Relaxed structures from a DFT study of interstitial Mo in InSe (R3m)

They can include metastable forms and reference structures, such as a clean host or a free molecule. Learned potentials proposed many of the starting structures, and made any amorphous part.

A periodic cell (In24MoSe24, charge -1, atomic moments summing to 2.2 μB), relaxed in r2SCAN+rVV10:
49
Lattice="-8.0384 2.3205 -8.4174 -2.0096 -8.1217 -8.4174 -10.048 1.1602 8.4174" pbc="T T T"
In -10.035 -5.797 -14.068
Se -10.022 -3.524 -12.737
Se -10.033 -5.785 -9.701
Se -6.021 -5.797 -9.747
Se -12.056 -2.34 -9.683
Se -8.03 -2.327 -9.739
In -16.075 -4.703 -8.469
In -7.992 -4.625 -8.45
In -10.012 -1.172 -8.463
In -12.073 -4.681 -8.444
In -16.072 -4.733 -5.687
In -12.028 -4.651 -5.671
In -7.988 -4.618 -5.66
In -14.092 -1.18 -5.678
In -10.03 -1.16 -5.688
In -4.046 -4.659 -5.446
In -6.045 -1.151 -5.429
Se -16.122 -2.364 -4.486
Se -14.061 1.17 -4.457
Se -10.016 -5.788 -4.396
Se -12.039 -2.317 -4.444
Se -10.041 1.152 -4.403
Se -6.079 -5.872 -4.309
Se -14.02 -5.737 -4.325
Se -8.11 -2.339 -4.311
Se -6.042 1.22 -4.307
Se -4.013 -2.313 -3.99
Se -14.078 -1.167 -2.013
Se -12.068 -4.656 -1.313
Se -8.069 -4.651 -1.255
Se -1.987 -1.152 -1.27
Se -10.073 -1.141 -1.323
Se -6.051 -1.145 -1.259
Se -16.088 2.307 -1.308
Se -12.044 2.313 -1.337
In -14.063 -3.218 -0.229
In -15.854 -0.14 -0.222
In -12.309 -0.112 -0.231
In -12.03 -6.95 -0.015
In -6.043 -3.489 -0.032
In -10.111 -3.443 -0.04
In -8.098 0.015 -0.034
In -4.008 0.033 -0.047
Mo -14.068 -1.157 1.627
In -10.115 -3.454 2.742
In -8.041 0.029 2.738
In -4.003 0.002 2.729
In -12.021 -0.006 2.98
Se -9.949 -1.181 4.107

A periodic cell (In64MoSe64, charge +2, atomic moments summing to 3.4 μB), relaxed in r2SCAN+rVV10:
129
Lattice="-16.0767 0 0 -8.0384 -13.9229 0 -8.0384 -4.641 16.8348" pbc="T T T"
In -12.021 -13.851 -0.001
In -6.029 -3.404 0.348
In -24.124 -13.902 2.736
In -20.112 -13.902 2.734
In -22.12 -10.427 2.73
In -18.105 -10.421 2.725
In -14.08 -10.416 2.743
In -10.051 -10.417 2.72
In -16.087 -6.942 2.733
In -12.067 -6.938 2.725
In -8.039 -6.934 2.746
In -14.073 -3.453 2.714
In -16.109 -13.885 2.786
In -12.048 -13.884 2.787
In -20.114 -6.935 2.756
In -18.094 -3.454 2.765
In -10.051 -3.451 2.752
In -6.034 -3.443 3.103
Se -20.112 -11.582 3.999
Se -16.098 -11.556 4.021
Se -12.058 -11.552 4.017
Se -8.051 -11.582 3.999
Se -18.102 -8.102 3.997
Se -14.074 -8.091 4.005
Se -10.052 -8.096 3.989
Se -6.041 -8.106 4.011
Se -16.074 -4.618 3.996
Se -12.068 -4.615 3.988
Se -14.079 -1.143 3.999
Se -10.076 -1.144 4.031
Se -2.005 -1.143 4.035
Se -14.078 -14.961 4.115
Se -20.032 -4.661 4.111
Se -8.119 -4.66 4.101
Se -14.085 -10.504 7.049
Se -16.117 -13.959 7.119
Se -12.048 -13.953 7.119
Se -24.12 -13.935 7.128
Se -20.117 -13.94 7.131
Se -22.124 -10.453 7.13
Se -18.145 -10.479 7.082
Se -10.02 -10.476 7.081
Se -16.112 -6.973 7.056
Se -12.059 -6.975 7.069
Se -14.079 -3.453 7.083
Se -20.116 -6.974 7.16
Se -8.059 -6.973 7.172
Se -18.091 -3.498 7.157
Se -10.074 -3.507 7.167
Se -6.046 -3.497 7.157
In -16.102 -9.321 8.258
In -12.065 -9.329 8.26
In -14.09 -5.797 8.263
In -22.118 -12.771 8.405
In -18.11 -12.78 8.396
In -14.084 -12.813 8.354
In -10.051 -12.778 8.394
In -24.127 -9.309 8.412
In -20.116 -9.307 8.405
In -18.08 -5.829 8.388
In -10.094 -5.835 8.404
In -6.045 -5.813 8.434
In -16.077 -2.322 8.404
In -12.085 -2.325 8.413
In -8.06 -2.337 8.422
In -4.028 -2.333 8.417
In -16.137 -9.367 11.032
In -12.033 -9.377 11.034
In -14.092 -5.741 11.039
In -14.082 -12.853 11.149
In -28.149 -16.258 11.205
In -16.089 -16.258 11.21
In -24.118 -16.244 11.193
In -20.123 -16.247 11.201
In -26.13 -12.778 11.183
In -22.118 -12.769 11.193
In -18.105 -12.779 11.184
In -24.131 -9.306 11.2
In -20.111 -9.302 11.192
In -22.117 -5.804 11.222
In -18.165 -5.776 11.194
In -9.994 -5.774 11.211
Se -18.074 -10.446 12.449
Se -14.087 -10.418 12.375
Se -15.997 -7.055 12.38
Se -12.187 -7.062 12.378
Se -24.128 -13.931 12.469
Se -20.11 -13.93 12.471
Se -16.095 -13.934 12.466
Se -12.065 -13.934 12.462
Se -22.118 -10.451 12.475
Se -10.094 -10.447 12.455
Se -20.104 -6.984 12.487
Se -8.056 -6.987 12.494
Se -18.083 -3.491 12.48
Se -14.086 -3.529 12.465
Se -10.079 -3.491 12.491
Se -6.042 -3.487 12.488
Mo -14.075 -8.114 13.987
Se -28.142 -16.222 15.501
Se -24.121 -16.212 15.512
Se -20.113 -16.213 15.513
Se -16.09 -16.224 15.5
Se -14.072 -12.763 15.472
Se -26.147 -12.718 15.504
Se -22.114 -12.732 15.508
Se -18.079 -12.714 15.498
Se -24.146 -9.257 15.507
Se -20.076 -9.251 15.5
Se -22.118 -5.776 15.499
Se -10.071 -5.758 15.506
Se -18.086 -5.748 15.497
Se -15.957 -9.181 15.616
Se -12.181 -9.189 15.623
Se -14.077 -5.838 15.656
In -28.157 -18.533 16.78
In -24.171 -18.491 16.832
In -16.078 -18.535 16.782
In -26.14 -15.05 16.773
In -14.078 -15.086 16.776
In -22.117 -15.044 16.792
In -18.09 -15.047 16.768
In -24.124 -11.579 16.784
In -20.101 -11.574 16.777
In -16.046 -11.636 16.782
In -12.096 -11.637 16.792
In -22.111 -8.096 16.762
In -18.127 -8.028 16.787
In -10.018 -8.04 16.801

A periodic cell (In64MoSe64), relaxed in r2SCAN+rVV10:
129
Lattice="-16.0767 0 0 -8.0384 -13.9229 0 -8.0384 -4.641 16.8348" pbc="T T T"
In -5.809 -3.361 0.143
In -2.217 -3.37 0.135
In -4.024 -0.246 0.142
In -20.097 -13.909 2.75
In -24.156 -13.948 2.759
In -16.044 -13.942 2.774
In -22.094 -10.453 2.751
In -18.093 -10.447 2.753
In -14.058 -10.435 2.761
In -10.051 -10.437 2.76
In -16.062 -6.962 2.762
In -12.053 -6.963 2.771
In -8.046 -6.96 2.763
In -20.094 -6.93 2.78
In -14.061 -3.491 2.761
In -10.049 -3.491 2.763
In -12.066 -13.893 2.918
In -18.063 -3.508 2.912
In -6.053 -3.5 2.919
Se -20.093 -11.602 4.04
Se -16.077 -11.605 4.016
Se -8.033 -11.614 4.009
Se -18.084 -8.126 4.019
Se -14.064 -8.124 4.043
Se -10.044 -8.126 4.042
Se -6.026 -8.13 4.016
Se -12.056 -4.642 4.042
Se -14.073 -1.153 4.007
Se -10.05 -1.156 4.013
Se -12.055 -11.54 4.099
Se -16.02 -4.675 4.096
Se -8.091 -4.674 4.102
Se -4.019 -4.672 4.147
Se -6.054 -1.152 4.147
Se -1.992 -1.155 4.133
Se -24.101 -13.909 7.094
Se -20.1 -13.897 7.093
Se -16.099 -13.905 7.1
Se -12.063 -13.924 7.1
Se -22.091 -10.45 7.092
Se -18.104 -10.447 7.097
Se -14.07 -10.439 7.105
Se -10.055 -10.443 7.109
Se -20.095 -6.982 7.098
Se -16.078 -6.956 7.105
Se -12.063 -6.96 7.112
Se -8.042 -6.954 7.111
Se -18.097 -3.474 7.099
Se -14.075 -3.481 7.11
Se -10.048 -3.48 7.109
Se -6.025 -3.472 7.103
In -20.099 -16.218 8.344
In -16.095 -9.285 8.35
In -8.024 -9.289 8.345
In -22.105 -12.755 8.389
In -18.097 -12.754 8.393
In -14.076 -12.766 8.363
In -10.046 -12.773 8.361
In -20.1 -9.288 8.391
In -12.063 -9.278 8.374
In -18.098 -5.796 8.358
In -14.069 -5.801 8.378
In -10.055 -5.799 8.377
In -6.016 -5.797 8.358
In -16.089 -2.306 8.359
In -8.035 -2.305 8.36
In -4.02 -2.313 8.386
In -24.13 -16.219 11.14
In -20.097 -16.199 11.115
In -16.063 -16.218 11.14
In -26.116 -12.78 11.141
In -14.078 -12.784 11.143
In -24.08 -9.293 11.117
In -16.113 -9.294 11.122
In -22.081 -5.792 11.137
In -18.116 -5.788 11.138
In -28.135 -16.236 11.175
In -22.102 -12.754 11.181
In -18.092 -12.757 11.184
In -20.099 -9.279 11.183
In -12.055 -9.34 11.163
In -14.119 -5.759 11.168
In -9.99 -5.762 11.168
Se -24.119 -13.921 12.439
Se -16.076 -13.922 12.443
Se -12.056 -13.909 12.431
Se -14.105 -10.457 12.39
Se -10.006 -10.454 12.391
Se -20.098 -6.951 12.441
Se -16.115 -6.974 12.389
Se -12.057 -6.958 12.415
Se -8 -6.98 12.393
Se -18.08 -3.477 12.428
Se -6.038 -3.481 12.425
Se -14.063 -3.429 12.396
Se -10.053 -3.431 12.393
Se -20.099 -13.924 12.453
Se -22.111 -10.435 12.454
Se -18.087 -10.436 12.454
Se -12.051 -9.44 15.031
Se -14.2 -5.721 15.025
Se -9.909 -5.725 15.017
Mo -12.053 -6.959 15.184
Se -28.128 -16.244 15.523
Se -24.103 -16.267 15.569
Se -16.08 -16.265 15.566
Se -22.104 -12.767 15.555
Se -18.076 -12.766 15.552
Se -26.136 -12.745 15.57
Se -14.045 -12.746 15.569
Se -20.09 -9.276 15.552
Se -22.121 -5.8 15.562
Se -18.061 -5.796 15.566
Se -20.09 -16.415 15.652
Se -24.253 -9.198 15.651
Se -15.927 -9.198 15.661
In -30.133 -15.088 16.804
In -26.124 -15.087 16.806
In -22.073 -15.111 16.811
In -18.108 -15.11 16.81
In -24.118 -11.568 16.811
In -20.088 -11.601 16.815
In -16.062 -11.572 16.814
In -12.052 -11.489 16.806
In -22.134 -8.131 16.812
In -18.049 -8.128 16.813
In -15.973 -4.7 16.799
In -8.137 -4.704 16.785
In -20.093 -4.635 16.803

A periodic cell (In64MoSe64, charge -1, atomic moments summing to 0.7 μB), relaxed in r2SCAN+rVV10:
129
Lattice="-16.0767 0 0 -8.0384 -13.9229 0 -8.0384 -4.641 16.8348" pbc="T T T"
In -14.078 -10.447 2.747
In -16.094 -6.955 2.747
In -12.062 -6.96 2.741
In -8.033 -6.958 2.748
In -24.111 -13.918 2.777
In -20.103 -13.916 2.766
In -16.086 -13.917 2.768
In -12.063 -13.919 2.771
In -22.108 -10.443 2.769
In -18.098 -10.442 2.762
In -10.049 -10.448 2.75
In -20.099 -6.966 2.774
In -18.089 -3.48 2.773
In -14.076 -3.474 2.753
In -10.051 -3.474 2.752
In -6.035 -3.478 2.773
Se -20.101 -11.601 4.045
Se -16.087 -11.598 4.032
Se -12.065 -11.596 4.028
Se -8.044 -11.597 4.04
Se -18.088 -8.126 4.037
Se -14.08 -8.122 4.003
Se -10.045 -8.124 4.004
Se -6.036 -8.123 4.036
Se -16.076 -4.643 4.033
Se -12.063 -4.639 4.012
Se -8.05 -4.642 4.03
Se -4.024 -4.642 4.04
Se -14.067 -1.164 4.041
Se -10.056 -1.157 4.032
Se -6.037 -1.156 4.041
Se -2.013 -1.158 4.04
Se -12.029 -6.978 6.779
Se -14.124 -10.488 7.045
Se -10.041 -3.417 7.05
Se -24.13 -13.933 7.128
Se -20.123 -13.936 7.144
Se -16.092 -13.918 7.135
Se -12.072 -13.928 7.126
Se -10.069 -10.481 7.089
Se -18.105 -10.429 7.14
Se -20.1 -6.951 7.128
Se -16.099 -6.954 7.094
Se -8.018 -6.934 7.093
Se -18.095 -3.479 7.121
Se -14.094 -3.487 7.094
Se -6.034 -3.471 7.129
Se -22.16 -10.419 7.15
In -12.123 -9.251 8.247
In -13.965 -5.879 8.297
In -10.104 -5.765 8.257
In -22.128 -12.751 8.395
In -18.114 -12.756 8.392
In -10.058 -12.765 8.393
In -14.079 -12.75 8.39
In -20.125 -9.274 8.393
In -16.05 -9.258 8.389
In -8.132 -9.235 8.396
In -18.075 -5.804 8.389
In -6.035 -5.796 8.395
In -12.076 -2.379 8.395
In -16.068 -2.337 8.391
In -8.059 -2.32 8.39
In -4.019 -2.321 8.393
Mo -11.976 -7.013 9.788
In -24.106 -16.252 11.178
In -20.106 -16.289 11.181
In -28.131 -16.239 11.175
In -16.094 -16.24 11.178
In -26.131 -12.76 11.179
In -22.124 -12.744 11.182
In -18.107 -12.748 11.179
In -14.075 -12.745 11.177
In -20.118 -9.267 11.179
In -24.206 -9.227 11.183
In -16.038 -9.244 11.177
In -22.109 -5.792 11.179
In -18.068 -5.798 11.175
In -12.111 -9.251 11.323
In -13.945 -5.851 11.271
In -10.106 -5.763 11.322
Se -24.126 -13.929 12.446
Se -20.116 -13.925 12.432
Se -16.085 -13.914 12.433
Se -12.069 -13.924 12.444
Se -22.152 -10.411 12.426
Se -18.091 -10.418 12.428
Se -20.092 -6.943 12.443
Se -18.092 -3.475 12.446
Se -6.03 -3.465 12.441
Se -18.073 -17.335 12.526
Se -14.117 -10.483 12.522
Se -10.061 -10.481 12.491
Se -16.086 -6.938 12.467
Se -8.013 -6.926 12.487
Se -14.09 -3.47 12.481
Se -12.026 -6.976 12.802
Se -24.131 -16.252 15.535
Se -28.141 -16.248 15.536
Se -20.105 -16.248 15.533
Se -16.071 -16.25 15.541
Se -26.139 -12.77 15.536
Se -22.117 -12.766 15.525
Se -18.093 -12.77 15.528
Se -14.071 -12.776 15.543
Se -24.129 -9.28 15.527
Se -20.108 -9.28 15.526
Se -16.081 -9.28 15.531
Se -22.11 -5.796 15.537
Se -18.096 -5.799 15.54
Se -12.066 -9.295 15.565
Se -14.078 -5.802 15.555
Se -10.046 -5.796 15.568
In -26.134 -15.087 16.81
In -22.118 -15.089 16.795
In -18.09 -15.092 16.798
In -14.067 -15.091 16.818
In -24.127 -11.601 16.793
In -20.104 -11.602 16.79
In -16.082 -11.602 16.796
In -12.065 -11.616 16.825
In -22.118 -8.12 16.799
In -18.093 -8.124 16.799
In -14.078 -8.124 16.821
In -10.051 -8.126 16.821
In -24.108 -4.638 16.827
In -20.103 -4.64 16.814
In -16.088 -4.643 16.818
In -12.067 -4.637 16.819

A periodic cell (In64MoSe64, charge +1, atomic moments summing to 4.1 μB), relaxed in r2SCAN+rVV10:
129
Lattice="-16.0767 0 0 -8.0384 -13.9229 0 -8.0384 -4.641 16.8348" pbc="T T T"
In -16.14 -13.896 0.007
In -12.024 -13.896 0
In -20.114 -7.004 0.007
In -8.048 -7.005 0.007
In -18.062 -3.446 0
In -10.105 -3.446 0.008
In -6.043 -3.474 0.317
In -24.128 -13.915 2.757
In -20.107 -13.915 2.759
In -16.105 -13.911 2.796
In -12.051 -13.908 2.79
In -22.117 -10.437 2.758
In -18.1 -10.437 2.753
In -14.078 -10.435 2.757
In -10.055 -10.436 2.751
In -20.109 -6.971 2.797
In -16.089 -6.952 2.756
In -12.066 -6.952 2.761
In -8.046 -6.97 2.796
In -18.083 -3.461 2.79
In -14.079 -3.47 2.751
In -10.073 -3.461 2.797
In -6.04 -3.474 3.07
Se -20.108 -11.596 4.025
Se -16.091 -11.582 4.035
Se -12.064 -11.582 4.033
Se -8.05 -11.597 4.024
Se -18.086 -8.125 4.036
Se -14.079 -8.114 4.022
Se -10.068 -8.125 4.036
Se -16.075 -4.637 4.033
Se -12.084 -4.636 4.037
Se -14.08 -1.152 4.022
Se -14.076 -15 4.113
Se -6.04 -8.132 4.062
Se -20.04 -4.67 4.114
Se -8.116 -4.671 4.117
Se -10.073 -1.145 4.065
Se -2.009 -1.146 4.061
Se -24.113 -13.916 7.107
Se -20.101 -13.916 7.107
Se -16.091 -13.919 7.104
Se -12.043 -13.92 7.103
Se -18.123 -10.459 7.066
Se -14.065 -10.465 7.054
Se -10.017 -10.457 7.072
Se -22.108 -10.443 7.108
Se -20.108 -6.971 7.098
Se -8.03 -6.969 7.101
Se -16.101 -6.943 7.052
Se -12.034 -6.945 7.053
Se -18.083 -3.458 7.099
Se -10.055 -3.461 7.1
Se -6.031 -3.475 7.122
Se -14.068 -3.437 7.067
In -16.091 -9.288 8.257
In -12.044 -9.284 8.267
In -18.103 -5.786 8.347
In -14.066 -5.781 8.259
In -22.107 -12.759 8.379
In -18.094 -12.758 8.376
In -14.066 -12.774 8.359
In -10.041 -12.758 8.378
In -20.1 -9.284 8.374
In -8.035 -9.283 8.378
In -10.034 -5.787 8.352
In -6.029 -5.804 8.379
In -16.074 -2.309 8.374
In -12.062 -2.309 8.376
In -8.047 -2.311 8.381
In -4.014 -2.311 8.382
In -16.131 -9.303 11.029
In -12.009 -9.302 11.04
In -14.068 -5.735 11.032
In -18.136 -5.766 11.14
In -10.009 -5.77 11.146
In -28.136 -16.233 11.168
In -24.117 -16.235 11.162
In -20.095 -16.234 11.163
In -16.077 -16.235 11.167
In -26.123 -12.759 11.166
In -22.106 -12.756 11.164
In -18.089 -12.758 11.164
In -14.069 -12.799 11.154
In -24.111 -9.274 11.165
In -20.1 -9.275 11.162
In -22.108 -5.795 11.165
Se -24.116 -13.919 12.439
Se -20.096 -13.918 12.438
Se -16.081 -13.914 12.445
Se -12.056 -13.913 12.447
Se -22.106 -10.436 12.439
Se -18.067 -10.423 12.423
Se -14.073 -10.352 12.368
Se -10.068 -10.424 12.426
Se -20.098 -6.958 12.44
Se -16.02 -6.988 12.354
Se -12.125 -6.989 12.364
Se -8.04 -6.957 12.442
Se -18.085 -3.473 12.441
Se -14.069 -3.498 12.425
Se -10.051 -3.473 12.441
Se -6.03 -3.475 12.434
Mo -14.086 -8.103 13.991
Se -28.148 -16.238 15.532
Se -24.126 -16.247 15.533
Se -20.114 -16.244 15.53
Se -16.091 -16.237 15.53
Se -26.144 -12.75 15.533
Se -22.118 -12.758 15.537
Se -14.081 -12.755 15.534
Se -18.096 -12.747 15.532
Se -24.138 -9.277 15.531
Se -20.102 -9.277 15.534
Se -22.119 -5.795 15.53
Se -18.101 -5.797 15.532
Se -10.062 -5.796 15.528
Se -16.023 -9.235 15.661
Se -12.145 -9.236 15.656
Se -14.084 -5.876 15.658
In -26.138 -15.077 16.801
In -22.119 -15.079 16.808
In -18.1 -15.075 16.798
In -14.081 -15.084 16.805
In -24.13 -11.597 16.807
In -20.109 -11.597 16.811
In -22.121 -8.116 16.799
In -20.117 -4.632 16.806
In -8.046 -4.631 16.804

A periodic cell (In64MoSe64, charge +3, atomic moments summing to 2.6 μB), relaxed in r2SCAN+rVV10:
129
Lattice="-16.0767 0 0 -8.0384 -13.9229 0 -8.0384 -4.641 16.8348" pbc="T T T"
In -6.032 -3.49 0.399
In -20.106 -13.924 2.748
In -22.109 -10.454 2.748
In -18.097 -10.452 2.727
In -10.04 -10.45 2.725
In -14.071 -10.442 2.743
In -16.077 -6.969 2.745
In -12.064 -6.969 2.745
In -14.069 -3.474 2.726
In -24.11 -13.924 2.751
In -16.075 -13.934 2.759
In -12.062 -13.928 2.759
In -20.103 -6.959 2.762
In -8.038 -6.96 2.759
In -18.092 -3.485 2.763
In -10.044 -3.484 2.759
In -6.032 -3.487 3.159
Se -20.098 -11.606 4.012
Se -16.087 -11.61 3.997
Se -12.052 -11.605 3.998
Se -8.042 -11.607 4.014
Se -18.095 -8.133 3.999
Se -14.07 -8.127 4.02
Se -10.046 -8.133 3.998
Se -6.032 -8.124 4.015
Se -16.074 -4.64 4
Se -12.063 -4.639 3.998
Se -14.07 -1.167 4.015
Se -10.048 -1.165 4.014
Se -2.016 -1.165 4.015
Se -14.068 -14.992 4.123
Se -20.013 -4.692 4.127
Se -8.128 -4.696 4.125
Se -24.115 -13.937 7.131
Se -20.094 -13.939 7.13
Se -22.106 -10.454 7.128
Se -18.123 -10.479 7.09
Se -14.066 -10.476 7.069
Se -10.011 -10.476 7.092
Se -16.091 -6.963 7.069
Se -12.04 -6.964 7.069
Se -14.066 -3.45 7.093
Se -16.072 -13.935 7.185
Se -12.061 -13.934 7.184
Se -20.093 -6.974 7.182
Se -8.042 -6.972 7.185
Se -18.087 -3.495 7.183
Se -10.046 -3.496 7.189
Se -6.028 -3.494 7.173
In -16.096 -9.306 8.268
In -12.038 -9.305 8.271
In -14.065 -5.791 8.273
In -20.108 -16.242 8.417
In -26.105 -12.771 8.412
In -22.104 -12.775 8.399
In -18.105 -12.774 8.413
In -14.067 -12.742 8.408
In -24.109 -9.313 8.413
In -20.101 -9.315 8.411
In -22.104 -5.812 8.445
In -18.057 -5.83 8.402
In -10.077 -5.831 8.408
In -20.098 -2.334 8.446
In -16.062 -2.319 8.414
In -8.033 -2.334 8.449
In -16.148 -9.334 11.048
In -11.984 -9.332 11.051
In -14.065 -5.73 11.052
In -28.144 -16.259 11.233
In -16.062 -16.26 11.235
In -24.1 -16.238 11.202
In -20.106 -16.239 11.205
In -14.065 -12.875 11.222
In -26.104 -12.77 11.2
In -22.104 -12.773 11.19
In -18.102 -12.77 11.201
In -24.108 -9.311 11.201
In -20.1 -9.31 11.198
In -22.103 -5.8 11.232
In -18.175 -5.759 11.215
In -9.958 -5.761 11.221
Se -14.067 -10.313 12.428
Se -15.957 -7.042 12.427
Se -12.176 -7.042 12.432
Se -24.109 -13.93 12.483
Se -20.1 -13.929 12.482
Se -16.093 -13.924 12.504
Se -12.037 -13.923 12.503
Se -22.103 -10.459 12.48
Se -18.059 -10.438 12.472
Se -10.073 -10.438 12.473
Se -20.093 -6.993 12.5
Se -8.037 -6.994 12.502
Se -18.066 -3.482 12.5
Se -14.066 -3.522 12.474
Se -10.064 -3.482 12.503
Se -6.026 -3.493 12.522
Mo -14.069 -8.13 14.004
Se -28.139 -16.251 15.507
Se -24.105 -16.264 15.509
Se -20.115 -16.267 15.51
Se -16.081 -16.25 15.508
Se -26.134 -12.751 15.511
Se -22.11 -12.768 15.515
Se -18.086 -12.75 15.509
Se -14.073 -12.798 15.482
Se -24.142 -9.292 15.513
Se -20.08 -9.295 15.509
Se -22.111 -5.809 15.508
Se -18.118 -5.796 15.481
Se -10.027 -5.794 15.482
Se -15.941 -9.21 15.61
Se -12.202 -9.215 15.613
Se -14.076 -5.97 15.614
In -30.148 -15.12 16.794
In -26.131 -15.091 16.775
In -22.109 -15.082 16.797
In -18.09 -15.091 16.774
In -16.052 -11.681 16.79
In -12.093 -11.687 16.794
In -24.114 -11.612 16.798
In -20.106 -11.613 16.799
In -22.109 -8.128 16.774
In -18.138 -8.066 16.79
In -10.008 -8.064 16.793
In -24.094 -4.632 16.796
In -20.127 -4.632 16.794
In -16.164 -4.636 16.791
In -11.984 -4.64 16.79

A periodic cell (In24MoSe24, charge -1, atomic moments summing to 0.9 μB), relaxed in r2SCAN+rVV10:
49
Lattice="-8.0384 2.3205 -8.4174 -2.0096 -8.1217 -8.4174 -10.048 1.1602 8.4174" pbc="T T T"
In -10.089 -5.819 -14.174
Se -10.04 -3.505 -12.896
Se -11.965 -2.53 -10.128
Se -6.056 -5.822 -9.704
Se -8.163 -2.302 -9.696
Se -10.072 -5.784 -9.644
In -4.04 -4.686 -8.472
In -12.125 -4.581 -8.457
In -10.313 -1.095 -8.488
In -6.125 -1.146 -8.515
In -15.986 -4.574 -8.446
In -8.043 -4.61 -8.435
In -13.357 -0.82 -8.183
In -4.055 -4.704 -5.69
In -16.102 -4.638 -5.658
In -12.061 -4.602 -5.655
In -9.982 -1.22 -5.662
In -6.123 -1.16 -5.734
In -8.007 -4.694 -5.644
In -14.175 -1.255 -5.552
Se -10.075 1.165 -4.458
Se -6.086 1.158 -4.461
Se -14.075 -5.79 -4.356
Se -10.058 -5.819 -4.399
Se -4.154 -2.38 -4.364
Se -12.026 -2.327 -4.336
Se -14.063 1.159 -4.345
Se -6.001 -5.712 -4.209
Se -7.807 -2.496 -4.195
Se -16.207 -2.41 -4.246
Mo -5.952 -3.433 -2.451
Se -6.135 -0.908 -1.674
Se -7.946 -4.617 -1.365
Se -1.971 -1.115 -1.421
Se -12.004 -4.589 -1.29
Se -14.111 -1.182 -1.276
Se -10.092 -1.122 -1.257
Se -12.064 2.223 -1.264
Se -16.011 2.363 -1.301
In -12.048 -6.95 -0.11
In -9.916 -3.458 -0.064
In -4.08 -0.137 -0.136
In -8.021 -0.024 -0.036
In -12.132 -0.054 0.06
In -10.01 -3.518 2.725
In -4.07 -0.043 2.699
In -8.012 -0.025 2.762
In -12.067 -0.011 2.872
Se -10.03 -1.2 4.038

A periodic cell (In24MoSe24, charge -1, atomic moments summing to 0.9 μB), relaxed in r2SCAN+rVV10:
49
Lattice="-8.0384 2.3205 -8.4174 -2.0096 -8.1217 -8.4174 -10.048 1.1602 8.4174" pbc="T T T"
In -10.096 -5.825 -14.067
Se -10.18 -3.569 -12.69
Se -10.114 -5.768 -9.714
Se -5.981 -5.774 -9.737
Se -12.253 -2.263 -9.711
Se -8.109 -2.329 -9.705
In -8.051 -4.674 -8.51
In -16.149 -4.628 -8.479
In -10.198 -1.175 -8.507
In -20.035 -4.641 -8.437
In -12.122 -4.555 -8.449
In -6.115 -1.237 -8.358
In -8.07 -4.715 -5.734
In -3.985 -4.681 -5.726
In -16.107 -4.615 -5.673
In -12.081 -4.645 -5.663
In -13.92 -1.246 -5.699
In -10.221 -1.191 -5.719
In -18.175 -1.25 -5.512
In -6.062 -1.195 -5.542
Se -6.017 -5.828 -4.512
Se -14.097 -5.823 -4.411
Se -10.062 -5.789 -4.359
Se -8.199 -2.42 -4.383
Se -4.013 -2.375 -4.386
Se -16.032 -2.339 -4.364
Se -10.129 1.136 -4.45
Se -14.106 1.16 -4.438
Se -6.056 1.156 -4.36
Se -11.799 -2.548 -4.088
Mo -9.924 -3.504 -2.456
Se -7.94 -4.984 -1.81
Se -10.101 -0.99 -1.594
Se -6.042 -1.095 -1.437
Se -11.927 -4.667 -1.323
Se -14.119 -1.143 -1.268
Se -1.983 -1.147 -1.3
Se -16.107 2.189 -1.274
Se -12.08 2.288 -1.237
In -13.942 -3.487 -0.094
In -6.443 -3.418 -0.101
In -8.082 -0.038 -0.136
In -4.048 -0.009 -0.113
In -12.041 -0.066 -0.036
In -9.431 -3.314 0.228
In -8.082 -0.108 2.691
In -4.081 -0.037 2.663
In -12.052 -0.029 2.756
Se -10.058 -1.158 4.078

A periodic cell (In24MoSe24, charge +3, net moment 3 μB), relaxed in HSE06:
49
Lattice="-8.0384 2.3205 -8.4174 -2.0096 -8.1217 -8.4174 -10.048 1.1602 8.4174" pbc="T T T"
In -10.01 -5.789 -14.084
Se -10.045 -3.463 -12.845
Se -6.052 -5.872 -9.779
Se -10.086 -5.813 -9.76
Se -8.089 -2.328 -9.777
Se -12.204 -2.208 -9.587
In -8.047 -4.662 -8.553
In -16.042 -4.7 -8.464
In -12.107 -4.701 -8.472
In -9.981 -1.125 -8.441
In -14.097 -1.123 -8.008
In -8.062 -4.692 -5.783
In -3.954 -4.688 -5.806
In -6.014 -1.082 -5.82
In -16.064 -4.631 -5.663
In -12.049 -4.623 -5.671
In -10.1 -1.139 -5.606
In -12.059 2.222 -5.627
In -14.08 -1.146 -5.252
Se -14.052 -5.794 -4.397
Se -10.026 -5.791 -4.442
Se -5.997 -5.668 -4.395
Se -7.884 -2.396 -4.437
Se -4.145 -2.402 -4.438
Se -6.004 1.135 -4.42
Se -10.013 1.176 -4.366
Se -16.157 -2.373 -4.299
Se -11.98 -2.372 -4.281
Se -14.073 1.275 -4.261
Mo -6.001 -3.475 -2.822
Se -14.087 -1.185 -1.364
Se -16.058 2.373 -1.353
Se -12.004 -4.662 -1.348
Se -1.974 -1.161 -1.285
Se -10.11 -1.141 -1.319
Se -12.065 2.267 -1.326
Se -7.872 -4.55 -1.223
Se -6.038 -1.302 -1.234
In -14.069 -3.527 -0.167
In -16.1 0.016 -0.177
In -10.077 -3.429 -0.056
In -8.133 0.004 -0.054
In -12.008 -6.942 -0.029
In -12.143 -0.041 -0.032
In -3.95 -0.001 -0.039
In -10.027 -3.488 2.744
In -8.025 0.001 2.75
In -11.995 0.032 2.781
Se -10.028 -1.17 4.014
